Relaxed structures from a DFT study of Ti on Hf's site in HfO2 (P42/nmc)

They can include metastable forms and reference structures, such as a clean host or a free molecule. Learned potentials proposed many of the starting structures, and made any amorphous part.

A periodic cell (Hf19O40Ti), relaxed in r2SCAN:
60
Lattice="3.5764 7.1528 -5.2019 3.5764 7.1528 5.2019 7.1528 -3.5764 -5.2019" pbc="T T T"
O 9.861 2.759 -8.087
O 8.039 4.445 -7.528
Hf 6.288 4.458 -6.531
Hf 9.882 4.469 -6.474
O 9.821 2.633 -5.487
O 6.28 2.73 -5.485
O 6.255 6.222 -5.527
O 9.811 6.302 -5.482
O 13.387 9.844 -5.479
O 7.976 0.891 -4.929
O 4.349 4.433 -4.931
O 8.123 4.469 -4.927
O 11.704 8.019 -4.922
O 7.979 8.063 -4.868
Hf 8.059 -0.884 -3.919
Hf 4.483 2.671 -3.89
Hf 8.047 2.68 -3.9
Hf 4.474 6.209 -3.919
Hf 8.037 6.245 -3.919
Hf 11.574 6.256 -3.885
Hf 11.626 9.832 -3.904
Hf 8.048 9.884 -3.92
O 6.258 6.053 -2.958
O 6.264 10.041 -2.961
O 6.3 -1.015 -2.87
O 2.666 2.61 -2.938
O 9.841 2.605 -2.881
O 6.256 2.755 -2.879
O 9.797 6.377 -2.872
O 9.813 9.754 -2.885
O 4.508 0.883 -2.281
O 8.001 0.916 -2.32
O 4.425 4.443 -2.321
O 8.098 4.446 -2.32
O 11.635 8.07 -2.328
O 8.098 11.648 -2.321
O 4.622 8.04 -2.235
O 7.896 8.05 -2.233
Hf 2.684 0.892 -1.304
Hf 6.272 0.919 -1.276
Hf 9.826 4.44 -1.276
Hf 2.656 4.48 -1.331
Hf 6.259 4.513 -1.331
Ti 6.26 8.045 -1.302
Hf 9.79 8.047 -1.274
Hf 6.263 11.578 -1.332
O 6.265 6.408 -0.373
O 6.264 9.682 -0.376
O 2.695 2.715 -0.324
O 6.29 2.67 -0.277
O 9.867 6.21 -0.281
O 0.967 0.876 0.329
O 4.593 4.505 0.269
O 7.97 4.496 0.283
O 4.273 8.05 0.349
O 8.254 8.04 0.355
Hf 4.461 6.266 1.31
Hf 8.098 6.259 1.319
O 6.277 6.328 2.264
O 4.437 8.056 2.917

A periodic cell (Hf19O40Ti, charge +2), relaxed in r2SCAN:
60
Lattice="3.5764 7.1528 -5.2019 3.5764 7.1528 5.2019 7.1528 -3.5764 -5.2019" pbc="T T T"
O 9.924 2.912 -8.064
O 7.912 4.446 -7.598
Hf 6.148 4.469 -6.554
Hf 9.598 4.496 -6.488
O 6.264 2.708 -5.526
O 6.214 6.233 -5.516
O 9.831 6.285 -5.46
O 13.443 9.799 -5.497
O 9.852 2.692 -5.439
O 8.018 0.963 -5.012
O 4.448 4.419 -5.013
O 8.06 4.504 -4.976
O 11.711 8.032 -4.978
O 7.985 8.065 -4.954
Hf 8.018 -0.805 -4.014
Hf 4.464 2.667 -3.952
Hf 4.473 6.18 -4.009
Hf 8.002 2.715 -3.932
Hf 8.01 6.298 -3.892
Hf 7.969 9.811 -3.902
Hf 11.65 9.861 -3.928
Hf 11.621 6.353 -3.847
O 6.335 -1.183 -2.891
O 2.714 2.612 -2.894
O 6.24 2.727 -2.904
O 9.758 2.663 -2.854
O 6.182 6.439 -2.879
O 9.836 6.4 -2.898
O 6.16 9.74 -2.885
O 9.813 9.762 -2.944
O 4.514 0.766 -2.357
O 7.975 0.848 -2.4
O 4.471 4.512 -2.405
O 8.035 4.573 -2.376
O 11.734 8.097 -2.401
O 7.961 11.586 -2.411
O 8.055 8.079 -2.327
Hf 9.92 8.069 -1.35
Hf 2.678 0.898 -1.333
Hf 6.252 0.906 -1.287
Hf 2.753 4.517 -1.303
Hf 6.255 4.486 -1.335
Hf 9.8 4.451 -1.277
Hf 6.166 11.537 -1.324
Ti 6.594 7.998 -1.182
O 4.576 8.022 -1.118
O 2.668 2.73 -0.31
O 6.33 2.684 -0.32
O 6.427 6.291 -0.307
O 9.898 6.273 -0.314
O 6.362 9.734 -0.306
O 4.522 4.465 0.216
O 8.111 4.46 0.234
O 8.112 8.023 0.233
O 0.928 0.896 0.377
O 4.499 8.037 0.363
Hf 8.033 6.219 1.3
Hf 4.373 6.149 1.358
O 6.198 6.25 2.284
O 4.423 8.063 2.867

A periodic cell (Hf19O40Ti, charge -2, atomic moments summing to 1.7 μB), relaxed in r2SCAN:
60
Lattice="3.5764 7.1528 -5.2019 3.5764 7.1528 5.2019 7.1528 -3.5764 -5.2019" pbc="T T T"
O 9.783 2.297 -8.346
O 8.103 4.389 -7.593
Hf 6.289 4.505 -6.479
Hf 9.8 4.654 -6.419
O 9.549 2.734 -5.744
O 13.672 9.806 -5.702
O 6.408 2.721 -5.539
O 6.16 6.27 -5.466
O 9.769 6.456 -5.449
O 11.685 8.07 -4.998
O 7.976 0.846 -4.916
O 4.536 4.391 -4.904
O 8.016 4.6 -4.943
O 7.752 8.105 -4.685
Hf 8.068 2.718 -4.027
Hf 4.421 6.309 -4.014
Hf 8.064 -0.9 -3.863
Hf 11.606 6.266 -3.929
Hf 7.966 9.99 -3.947
Hf 4.41 2.666 -3.755
Hf 11.473 9.777 -3.834
Hf 7.976 6.326 -3.744
O 9.878 2.956 -3.148
O 6.334 2.667 -2.907
O 9.856 6.099 -2.912
O 9.695 9.867 -2.856
O 6.254 -0.741 -2.82
O 2.575 2.73 -2.799
O 6.12 6.1 -2.847
O 6.263 9.853 -2.789
O 4.192 7.946 -2.516
O 8.206 1.002 -2.355
O 11.455 8.023 -2.362
O 8 4.508 -2.306
O 8.043 11.738 -2.329
O 4.445 4.272 -2.229
O 4.484 1.167 -2.091
O 8.039 7.776 -2.145
Hf 9.856 4.412 -1.459
Hf 6.401 1.009 -1.411
Hf 2.575 4.511 -1.41
Ti 6.059 8.018 -1.397
Hf 6.22 4.547 -1.283
Hf 2.714 0.961 -1.171
Hf 9.735 8.011 -1.166
Hf 6.338 11.452 -1.185
O 9.807 6.139 -0.273
O 6.165 2.676 -0.227
O 2.681 2.802 -0.213
O 6.374 6.253 -0.141
O 6.334 9.755 -0.096
O 0.982 0.973 0.226
O 8.088 4.317 0.239
O 4.299 8.056 0.216
O 4.439 4.629 0.284
O 8.368 8.037 0.53
Hf 8.102 6.13 1.198
Hf 4.65 6.355 1.369
O 6.427 6.285 2.403
O 4.58 8.013 2.837

A periodic cell (Hf19O40Ti, charge -4), relaxed in r2SCAN:
60
Lattice="3.5764 7.1528 -5.2019 3.5764 7.1528 5.2019 7.1528 -3.5764 -5.2019" pbc="T T T"
O 9.884 2.758 -8.186
O 8.029 4.329 -7.471
Hf 9.906 4.457 -6.602
Hf 6.308 4.519 -6.35
O 9.432 2.702 -5.643
O 9.648 6.292 -5.621
O 6.365 2.622 -5.534
O 13.462 9.773 -5.547
O 6.297 6.419 -5.437
O 11.563 8.041 -5.004
O 8.117 8.181 -4.99
O 8.087 0.814 -4.897
O 7.883 4.547 -4.814
O 4.826 4.495 -4.717
Hf 11.835 6.095 -4.142
Hf 8.031 2.69 -3.972
Hf 8.031 -0.94 -3.929
Hf 4.418 2.626 -3.931
Hf 8.141 6.395 -3.942
Hf 4.615 6.265 -3.797
Hf 11.618 9.828 -3.846
Hf 7.963 9.869 -3.812
O 6.247 -1.05 -2.983
O 9.855 2.556 -2.987
O 9.894 6.251 -2.968
O 6.195 2.771 -2.878
O 6.418 6.035 -2.889
O 9.776 9.846 -2.929
O 6.182 10.028 -2.87
O 2.716 2.826 -2.757
O 4.499 0.894 -2.395
O 7.907 0.969 -2.387
O 8.004 8.072 -2.441
O 8.152 4.28 -2.258
O 4.589 7.962 -2.33
O 11.606 8.232 -2.322
O 8.078 11.658 -2.175
O 4.448 4.671 -2.133
Hf 2.726 0.936 -1.37
Hf 6.334 4.544 -1.383
Hf 9.752 8.045 -1.433
Hf 6.132 11.659 -1.427
Hf 9.894 4.44 -1.28
Hf 6.247 1.022 -1.24
Hf 2.603 4.469 -1.236
Ti 5.969 8.191 -0.795
O 9.887 6.26 -0.394
O 6.296 2.802 -0.276
O 2.635 2.617 -0.24
O 6.58 10.087 -0.212
O 6.242 6.193 -0.13
O 8.197 8.022 0.209
O 0.824 0.869 0.279
O 8.165 4.485 0.313
O 4.016 7.826 0.281
O 4.243 4.504 0.411
Hf 8.021 6.285 1.254
Hf 4.615 6.246 1.401
O 6.37 6.152 2.467
O 4.523 7.961 2.858

A periodic cell (Hf19O40Ti, charge -1, atomic moments summing to 0.9 μB), relaxed in r2SCAN:
60
Lattice="3.5764 7.1528 -5.2019 3.5764 7.1528 5.2019 7.1528 -3.5764 -5.2019" pbc="T T T"
O 9.841 2.71 -8.102
O 8.051 4.463 -7.511
Hf 6.293 4.471 -6.497
Hf 9.884 4.479 -6.504
O 6.292 2.7 -5.51
O 9.811 2.662 -5.51
O 6.272 6.25 -5.494
O 9.816 6.296 -5.52
O 13.405 9.833 -5.497
O 8.027 0.882 -4.899
O 4.44 4.462 -4.898
O 8.072 4.479 -4.898
O 11.659 8.036 -4.907
O 8.009 8.061 -4.915
Hf 8.063 -0.912 -3.903
Hf 4.455 2.669 -3.909
Hf 8.049 2.68 -3.901
Hf 11.619 6.247 -3.915
Hf 4.482 6.255 -3.886
Hf 8.034 6.272 -3.902
Hf 8.038 9.836 -3.886
Hf 11.624 9.833 -3.905
O 6.272 -0.93 -2.909
O 2.669 2.64 -2.893
O 6.248 2.704 -2.908
O 9.849 2.659 -2.908
O 6.261 6.109 -2.909
O 9.825 6.293 -2.909
O 9.832 9.804 -2.9
O 6.259 9.981 -2.909
O 4.48 0.9 -2.314
O 8.03 0.927 -2.295
O 4.433 4.447 -2.287
O 8.068 4.438 -2.296
O 4.524 8.036 -2.318
O 7.996 8.054 -2.318
O 11.624 8.052 -2.309
O 8.088 11.643 -2.287
Hf 2.684 0.892 -1.304
Hf 6.259 0.924 -1.311
Hf 9.839 4.436 -1.311
Hf 2.652 4.467 -1.295
Hf 6.249 4.515 -1.303
Ti 6.26 8.046 -1.299
Hf 9.789 8.036 -1.303
Hf 6.272 11.576 -1.303
O 2.676 2.687 -0.292
O 6.273 2.68 -0.295
O 9.862 6.218 -0.318
O 6.255 6.308 -0.287
O 6.272 9.783 -0.287
O 0.937 0.877 0.287
O 4.507 4.475 0.304
O 8.017 4.477 0.295
O 4.328 8.049 0.303
O 8.195 8.041 0.304
Hf 4.489 6.269 1.292
Hf 8.053 6.266 1.287
O 6.275 6.298 2.309
O 4.465 8.04 2.888

A periodic cell (Hf19O40Ti, charge +1, atomic moments summing to 0.9 μB), relaxed in r2SCAN:
60
Lattice="3.5764 7.1528 -5.2019 3.5764 7.1528 5.2019 7.1528 -3.5764 -5.2019" pbc="T T T"
O 9.879 2.829 -8.08
O 7.975 4.443 -7.551
Hf 6.216 4.463 -6.527
Hf 9.743 4.484 -6.473
O 6.275 2.704 -5.514
O 9.842 2.665 -5.467
O 6.237 6.228 -5.509
O 9.83 6.306 -5.475
O 13.459 9.818 -5.49
O 8.006 0.94 -4.986
O 4.42 4.405 -4.993
O 11.73 8.037 -4.966
O 8.103 4.491 -4.946
O 7.985 8.065 -4.918
O 4.569 8.041 -4.707
Hf 8.029 -0.803 -3.961
Hf 4.461 6.152 -3.964
Hf 4.456 2.644 -3.935
Hf 8.025 2.704 -3.922
Hf 8.013 6.272 -3.909
Hf 11.589 6.325 -3.872
Hf 11.635 9.845 -3.912
Hf 8.012 9.859 -3.93
O 6.297 -1.075 -2.883
O 2.676 2.606 -2.931
O 9.799 2.625 -2.872
O 6.239 2.763 -2.908
O 6.225 6.195 -2.902
O 9.803 6.402 -2.891
O 9.807 9.751 -2.925
O 6.229 9.984 -2.949
O 7.973 0.894 -2.368
O 4.425 4.476 -2.379
O 11.674 8.085 -2.376
O 8.052 11.636 -2.38
O 4.504 0.854 -2.33
O 8.067 4.498 -2.346
O 7.958 8.067 -2.291
O 4.622 8.049 -1.767
Hf 6.235 4.498 -1.363
Hf 6.221 11.552 -1.352
Hf 2.682 0.896 -1.307
Hf 6.251 0.916 -1.289
Hf 9.787 4.438 -1.264
Hf 2.685 4.504 -1.316
Hf 9.849 8.049 -1.324
Ti 6.452 7.993 -1.191
O 2.677 2.722 -0.335
O 6.31 2.684 -0.31
O 9.918 6.241 -0.304
O 6.336 6.321 -0.303
O 6.325 9.706 -0.342
O 4.548 4.482 0.219
O 8.075 4.472 0.261
O 8.153 8.006 0.271
O 4.354 8.05 0.435
Hf 4.428 6.195 1.337
Hf 8.055 6.226 1.318
O 6.247 6.3 2.29
O 4.423 8.055 2.961

A periodic cell (Hf19O40Ti, charge -3, atomic moments summing to 1 μB), relaxed in r2SCAN:
60
Lattice="3.5764 7.1528 -5.2019 3.5764 7.1528 5.2019 7.1528 -3.5764 -5.2019" pbc="T T T"
O 9.789 2.246 -8.412
O 8.138 4.367 -7.616
Hf 6.293 4.491 -6.484
Hf 9.842 4.727 -6.418
O 9.535 2.745 -5.795
O 13.701 9.786 -5.758
O 6.443 2.694 -5.555
O 6.113 6.274 -5.51
O 9.637 6.505 -5.359
O 7.986 4.607 -4.962
O 11.714 8.087 -5.041
O 7.972 0.79 -4.936
O 4.561 4.354 -4.926
O 7.661 8.104 -4.607
Hf 8.082 2.684 -4.077
Hf 4.427 6.305 -4.075
Hf 11.622 6.261 -4.021
Hf 11.459 9.779 -3.812
Hf 8.099 -0.916 -3.718
Hf 4.42 2.654 -3.711
Hf 8.015 6.315 -3.723
O 9.889 3.032 -3.218
O 6.367 2.706 -2.894
O 6.11 6.059 -2.883
O 9.91 6.126 -2.891
O 6.22 -0.746 -2.798
O 2.549 2.73 -2.792
O 6.344 9.827 -2.757
O 9.676 9.893 -2.844
O 4.193 7.854 -2.552
O 8.27 1.108 -2.453
O 11.438 8.071 -2.384
O 8.023 11.766 -2.359
O 8.031 4.563 -2.305
O 4.44 4.243 -2.226
O 8 7.735 -2.073
O 4.512 1.194 -2.034
Hf 9.899 4.4 -1.486
Hf 6.483 0.963 -1.427
Hf 2.553 4.519 -1.437
Ti 6.002 8.083 -1.391
Hf 6.234 4.538 -1.315
Hf 6.321 11.379 -1.184
Hf 2.728 0.999 -1.141
Hf 9.738 7.963 -1.146
O 9.742 6.096 -0.276
O 6.153 2.623 -0.216
O 2.733 2.843 -0.203
O 6.376 6.298 -0.179
O 6.421 9.691 -0.04
O 0.98 1.016 0.227
O 8.026 4.282 0.213
O 4.302 8.025 0.199
O 4.495 4.654 0.252
O 8.425 8.025 0.589
Hf 4.42 2.863 1.207
Hf 8.1 6.094 1.162
Hf 4.676 6.339 1.388
O 6.462 6.249 2.389
O 4.619 7.974 2.832

A periodic cell (Hf19O40Ti, charge -4), relaxed in r2SCAN:
60
Lattice="3.5764 7.1528 -5.2019 3.5764 7.1528 5.2019 7.1528 -3.5764 -5.2019" pbc="T T T"
O 9.838 2.878 -8.181
O 7.951 4.457 -7.538
Hf 9.981 4.539 -6.748
Hf 6.253 4.431 -6.324
O 9.462 6.293 -5.823
O 9.867 2.821 -5.54
O 6.434 6.342 -5.506
O 13.236 9.657 -5.471
O 6.359 2.524 -5.431
O 11.277 8.056 -4.86
O 8.145 8.203 -4.906
O 8.271 0.876 -4.798
O 7.884 4.419 -4.847
O 4.756 4.444 -4.684
Hf 8.027 -1.112 -4.087
Hf 4.34 2.408 -4.123
Hf 8.095 6.318 -4.102
Hf 11.605 9.867 -3.891
Hf 7.904 2.641 -3.841
Hf 11.818 6.342 -3.802
Hf 4.6 6.186 -3.702
Hf 7.958 9.886 -3.699
O 6.238 -1.158 -3.19
O 9.829 6.48 -3.113
O 9.93 2.595 -2.853
O 6.453 6.04 -2.914
O 6.087 10.068 -2.916
O 6.105 2.764 -2.783
O 9.841 9.733 -2.844
O 2.825 2.847 -2.672
O 4.631 8.04 -2.491
O 4.444 0.745 -2.388
O 7.847 1.06 -2.272
O 8.172 4.29 -2.324
O 7.914 8.141 -2.306
O 11.731 8.132 -2.301
O 4.463 4.867 -2
O 8.026 11.231 -1.994
Hf 2.612 0.86 -1.469
Hf 9.768 7.976 -1.451
Hf 6.121 11.592 -1.472
Hf 6.374 4.561 -1.394
Hf 6.144 1.117 -1.169
Hf 9.875 4.274 -1.245
Hf 2.687 4.429 -1.083
Ti 6.528 8.166 -0.775
O 10.341 6.165 -0.646
O 2.615 2.515 -0.242
O 6.233 2.922 -0.183
O 6.177 6.185 -0.124
O 6.152 10.116 -0.087
O 0.866 0.616 0.12
O 4.292 8.302 0.094
O 8.189 4.555 0.218
O 8.448 7.651 0.191
O 4.172 4.507 0.558
Hf 4.414 6.507 1.097
Hf 7.788 6.205 1.437
O 5.971 6.069 2.482
O 4.415 8.142 2.694

A periodic cell (Hf19O40Ti, charge +2), relaxed in HSE06:
60
Lattice="3.5764 7.1528 -5.2019 3.5764 7.1528 5.2019 7.1528 -3.5764 -5.2019" pbc="T T T"
O 9.926 2.909 -8.051
O 7.916 4.444 -7.614
Hf 6.153 4.462 -6.554
Hf 9.604 4.495 -6.492
O 6.264 2.705 -5.499
O 6.217 6.23 -5.499
O 13.437 9.798 -5.479
O 9.85 2.695 -5.42
O 9.832 6.282 -5.444
O 8.025 0.961 -5.032
O 4.443 4.417 -5.03
O 8.051 4.502 -4.991
O 11.709 8.025 -4.997
O 7.992 8.067 -4.968
Hf 8.025 -0.801 -4.017
Hf 4.467 2.663 -3.951
Hf 4.474 6.175 -4.009
Hf 8.002 2.714 -3.931
Hf 8.002 6.295 -3.893
Hf 7.968 9.818 -3.903
Hf 11.646 9.857 -3.929
Hf 11.614 6.345 -3.847
O 6.34 -1.178 -2.88
O 2.712 2.615 -2.879
O 6.24 2.726 -2.879
O 9.83 6.399 -2.88
O 6.177 6.453 -2.863
O 6.16 9.738 -2.874
O 9.809 9.76 -2.921
O 9.759 2.665 -2.832
O 4.516 0.77 -2.375
O 7.976 0.853 -2.42
O 4.472 4.512 -2.423
O 8.031 4.574 -2.394
O 11.733 8.098 -2.419
O 7.964 11.584 -2.426
O 8.039 8.077 -2.325
Hf 9.916 8.068 -1.352
Hf 2.677 0.896 -1.334
Hf 6.254 0.906 -1.284
Hf 2.752 4.523 -1.306
Hf 6.253 4.492 -1.33
Hf 9.799 4.45 -1.277
Hf 6.168 11.527 -1.326
Ti 6.604 7.996 -1.18
O 4.593 8.02 -1.106
O 2.673 2.731 -0.297
O 6.331 2.684 -0.298
O 6.428 6.311 -0.302
O 9.894 6.272 -0.297
O 6.362 9.714 -0.301
O 4.526 4.475 0.2
O 8.1 4.462 0.216
O 8.111 8.023 0.213
O 4.504 8.036 0.328
O 0.927 0.895 0.354
Hf 8.038 6.222 1.299
Hf 4.371 6.16 1.363
O 6.2 6.253 2.301
O 4.421 8.062 2.843

A periodic cell (Hf19O40Ti, charge +1, net moment 1 μB), relaxed in HSE06:
60
Lattice="3.5764 7.1528 -5.2019 3.5764 7.1528 5.2019 7.1528 -3.5764 -5.2019" pbc="T T T"
O 9.885 2.836 -8.067
O 7.976 4.44 -7.569
Hf 6.215 4.458 -6.536
Hf 9.747 4.486 -6.466
O 6.271 2.705 -5.492
O 9.825 2.659 -5.45
O 6.233 6.222 -5.496
O 9.814 6.313 -5.457
O 13.451 9.823 -5.476
O 7.999 0.939 -5.008
O 4.412 4.404 -5.016
O 8.098 4.491 -4.967
O 11.734 8.024 -4.982
O 7.98 8.071 -4.928
O 4.573 8.041 -4.715
Hf 8.035 -0.799 -3.963
Hf 4.465 6.147 -3.968
Hf 4.458 2.645 -3.931
Hf 8.026 2.704 -3.92
Hf 8.01 6.273 -3.908
Hf 11.586 6.303 -3.88
Hf 11.635 9.84 -3.915
Hf 8.01 9.869 -3.929
O 6.304 -1.082 -2.868
O 2.675 2.604 -2.913
O 9.802 2.627 -2.857
O 6.24 2.76 -2.887
O 6.224 6.199 -2.888
O 9.803 6.394 -2.873
O 9.806 9.745 -2.905
O 6.228 9.973 -2.932
O 7.973 0.897 -2.39
O 4.427 4.471 -2.401
O 8.066 4.497 -2.368
O 11.677 8.083 -2.394
O 8.052 11.636 -2.399
O 4.509 0.85 -2.347
O 7.946 8.065 -2.287
O 4.647 8.05 -1.735
Hf 6.238 4.505 -1.359
Hf 6.222 11.549 -1.355
Hf 2.685 0.897 -1.304
Hf 6.254 0.918 -1.285
Hf 9.784 4.441 -1.27
Hf 2.689 4.506 -1.323
Hf 9.852 8.049 -1.327
Ti 6.484 7.997 -1.166
O 2.677 2.73 -0.317
O 6.308 2.681 -0.289
O 9.91 6.238 -0.285
O 6.342 6.341 -0.293
O 6.335 9.689 -0.328
O 4.551 4.498 0.203
O 8.054 4.473 0.24
O 8.151 8.006 0.254
O 4.343 8.052 0.37
Hf 4.429 6.22 1.327
Hf 8.06 6.223 1.322
O 6.246 6.303 2.305
O 4.423 8.055 2.948

A periodic cell (Hf19O40Ti), relaxed in HSE06:
60
Lattice="3.5764 7.1528 -5.2019 3.5764 7.1528 5.2019 7.1528 -3.5764 -5.2019" pbc="T T T"
O 9.865 2.766 -8.069
O 8.037 4.443 -7.546
Hf 6.286 4.456 -6.532
Hf 9.886 4.471 -6.478
O 9.823 2.633 -5.468
O 6.279 2.73 -5.468
O 6.255 6.22 -5.508
O 9.811 6.305 -5.464
O 13.385 9.847 -5.462
O 4.35 4.43 -4.952
O 7.977 0.892 -4.948
O 8.123 4.47 -4.947
O 11.712 8.015 -4.94
O 7.98 8.064 -4.886
Hf 8.062 -0.884 -3.916
Hf 4.483 2.667 -3.892
Hf 8.048 2.68 -3.899
Hf 4.475 6.208 -3.918
Hf 8.033 6.245 -3.916
Hf 11.575 6.254 -3.884
Hf 11.625 9.832 -3.905
Hf 8.045 9.884 -3.917
O 6.301 -1.014 -2.854
O 2.667 2.611 -2.921
O 9.84 2.607 -2.861
O 6.257 2.754 -2.86
O 6.255 6.059 -2.939
O 9.795 6.378 -2.853
O 9.809 9.747 -2.867
O 6.264 10.034 -2.941
O 4.51 0.883 -2.298
O 8.002 0.914 -2.338
O 4.424 4.443 -2.34
O 8.098 4.448 -2.338
O 11.637 8.072 -2.345
O 8.099 11.647 -2.341
O 4.646 8.04 -2.244
O 7.875 8.049 -2.24
Hf 2.684 0.892 -1.305
Hf 6.275 0.918 -1.279
Hf 9.824 4.442 -1.276
Hf 2.658 4.482 -1.331
Hf 6.259 4.516 -1.331
Ti 6.26 8.044 -1.302
Hf 9.787 8.045 -1.274
Hf 6.264 11.574 -1.332
O 6.264 6.429 -0.363
O 6.263 9.66 -0.365
O 2.693 2.718 -0.307
O 6.29 2.667 -0.259
O 9.866 6.208 -0.263
O 4.595 4.508 0.249
O 0.966 0.875 0.314
O 7.963 4.499 0.262
O 8.249 8.039 0.335
O 4.278 8.052 0.332
Hf 4.461 6.27 1.311
Hf 8.098 6.261 1.318
O 6.278 6.328 2.281
O 4.434 8.056 2.902

A periodic cell (Hf19O40Ti, charge -1, net moment 1 μB), relaxed in HSE06:
60
Lattice="3.5764 7.1528 -5.2019 3.5764 7.1528 5.2019 7.1528 -3.5764 -5.2019" pbc="T T T"
O 9.84 2.708 -8.082
O 8.053 4.464 -7.532
Hf 6.296 4.47 -6.494
Hf 9.889 4.477 -6.501
O 6.291 2.7 -5.492
O 9.81 2.66 -5.492
O 6.27 6.251 -5.476
O 9.816 6.297 -5.5
O 13.406 9.832 -5.477
O 8.027 0.881 -4.916
O 4.443 4.463 -4.918
O 8.073 4.481 -4.916
O 11.657 8.037 -4.926
O 8.011 8.06 -4.932
Hf 8.062 -0.912 -3.903
Hf 4.454 2.667 -3.914
Hf 8.049 2.681 -3.903
Hf 11.621 6.248 -3.921
Hf 4.481 6.256 -3.885
Hf 8.034 6.273 -3.902
Hf 8.039 9.833 -3.887
Hf 11.624 9.832 -3.908
O 6.27 -0.928 -2.888
O 2.669 2.643 -2.875
O 6.247 2.704 -2.889
O 9.851 2.659 -2.889
O 6.26 6.117 -2.89
O 9.827 6.292 -2.888
O 9.832 9.807 -2.88
O 6.26 9.974 -2.89
O 4.48 0.897 -2.332
O 8.029 0.927 -2.315
O 4.433 4.447 -2.308
O 8.069 4.437 -2.315
O 4.531 8.035 -2.333
O 7.99 8.055 -2.331
O 11.621 8.051 -2.329
O 8.089 11.643 -2.308
Hf 2.685 0.893 -1.301
Hf 6.26 0.926 -1.307
Hf 9.838 4.435 -1.308
Hf 2.65 4.468 -1.293
Hf 6.251 4.518 -1.301
Ti 6.26 8.045 -1.298
Hf 9.785 8.037 -1.3
Hf 6.27 11.572 -1.3
O 2.676 2.687 -0.274
O 6.273 2.682 -0.276
O 9.862 6.217 -0.298
O 6.251 6.314 -0.275
O 6.275 9.776 -0.275
O 0.934 0.876 0.27
O 4.504 4.474 0.285
O 8.02 4.476 0.276
O 8.188 8.04 0.286
O 4.337 8.051 0.284
Hf 4.489 6.272 1.286
Hf 8.051 6.266 1.28
O 6.273 6.295 2.327
O 4.466 8.041 2.87

A periodic cell (Hf19O40Ti, charge -2, net moment 2 μB), relaxed in HSE06:
60
Lattice="3.5764 7.1528 -5.2019 3.5764 7.1528 5.2019 7.1528 -3.5764 -5.2019" pbc="T T T"
O 9.83 2.513 -8.126
O 8.116 4.469 -7.53
Hf 6.302 4.496 -6.473
Hf 9.888 4.504 -6.482
O 9.66 2.704 -5.562
O 6.389 2.682 -5.535
O 9.897 6.299 -5.529
O 13.509 9.803 -5.517
O 6.226 6.312 -5.422
O 8.063 8.039 -4.97
O 8.066 0.846 -4.905
O 4.575 4.446 -4.869
O 7.997 4.547 -4.907
O 11.584 8.091 -4.925
Hf 11.59 6.249 -3.959
Hf 8.072 -0.919 -3.856
Hf 8.04 2.693 -3.945
Hf 4.449 6.31 -3.936
Hf 8.017 9.813 -3.91
Hf 11.595 9.835 -3.857
Hf 4.377 2.688 -3.838
Hf 7.976 6.301 -3.838
O 9.831 2.803 -2.955
O 6.254 -0.754 -2.908
O 6.249 2.634 -2.917
O 9.812 6.136 -2.92
O 9.802 9.988 -2.895
O 2.592 2.709 -2.802
O 6.2 6.156 -2.837
O 6.264 9.936 -2.83
O 4.372 8.037 -2.468
O 8.095 8.057 -2.443
O 4.428 0.98 -2.329
O 8.082 0.971 -2.3
O 7.993 4.446 -2.297
O 11.518 8.052 -2.327
O 4.431 4.342 -2.242
O 8.049 11.747 -2.25
Hf 6.256 0.953 -1.353
Hf 9.824 4.431 -1.357
Hf 2.675 0.91 -1.288
Hf 2.601 4.467 -1.287
Hf 6.213 4.524 -1.291
Ti 6.231 8.036 -1.287
Hf 9.747 8.041 -1.274
Hf 6.269 11.555 -1.256
O 6.205 2.727 -0.273
O 9.777 6.242 -0.325
O 2.695 2.655 -0.217
O 6.281 6.185 -0.126
O 6.243 9.887 -0.124
O 0.863 0.931 0.217
O 8.146 4.422 0.283
O 4.344 4.506 0.333
O 4.362 8.008 0.264
O 8.143 8.082 0.284
Hf 8.061 6.252 1.23
Hf 4.552 6.263 1.366
O 6.335 6.253 2.403
O 4.507 8.006 2.854

A periodic cell (Hf19O40Ti, charge -4), relaxed in HSE06:
60
Lattice="3.5764 7.1528 -5.2019 3.5764 7.1528 5.2019 7.1528 -3.5764 -5.2019" pbc="T T T"
O 9.888 2.773 -8.175
O 8.029 4.346 -7.493
Hf 9.902 4.462 -6.608
Hf 6.304 4.512 -6.351
O 9.418 2.707 -5.642
O 9.66 6.292 -5.605
O 6.353 2.612 -5.513
O 13.456 9.775 -5.532
O 6.298 6.413 -5.428
O 11.561 8.041 -5.017
O 8.11 8.176 -5.011
O 8.082 0.812 -4.909
O 7.883 4.546 -4.828
O 4.825 4.489 -4.723
Hf 11.847 6.08 -4.14
Hf 8.028 2.688 -3.968
Hf 8.04 -0.945 -3.924
Hf 4.415 2.606 -3.939
Hf 8.14 6.395 -3.941
Hf 11.623 9.829 -3.851
Hf 4.62 6.261 -3.795
Hf 7.971 9.869 -3.813
O 6.251 -1.042 -2.971
O 9.855 2.566 -2.974
O 9.899 6.243 -2.951
O 6.188 2.769 -2.856
O 6.419 6.04 -2.88
O 9.786 9.854 -2.909
O 6.191 10.027 -2.863
O 2.723 2.829 -2.744
O 8.018 8.073 -2.464
O 4.506 0.889 -2.413
O 7.915 0.968 -2.399
O 8.145 4.282 -2.274
O 4.599 7.981 -2.323
O 11.614 8.227 -2.339
O 8.08 11.66 -2.187
O 4.45 4.686 -2.141
Hf 2.73 0.933 -1.377
Hf 6.331 4.539 -1.381
Hf 9.759 8.037 -1.439
Hf 6.136 11.663 -1.43
Hf 9.889 4.442 -1.284
Hf 6.25 1.02 -1.242
Hf 2.61 4.471 -1.23
Ti 5.952 8.188 -0.764
O 9.882 6.258 -0.376
O 6.285 2.796 -0.253
O 2.637 2.616 -0.231
O 6.557 10.083 -0.206
O 6.235 6.19 -0.119
O 8.176 8.015 0.177
O 0.828 0.866 0.27
O 8.158 4.486 0.291
O 4.018 7.824 0.272
O 4.237 4.509 0.401
Hf 8.022 6.283 1.255
Hf 4.626 6.253 1.404
O 6.372 6.157 2.486
O 4.52 7.971 2.849
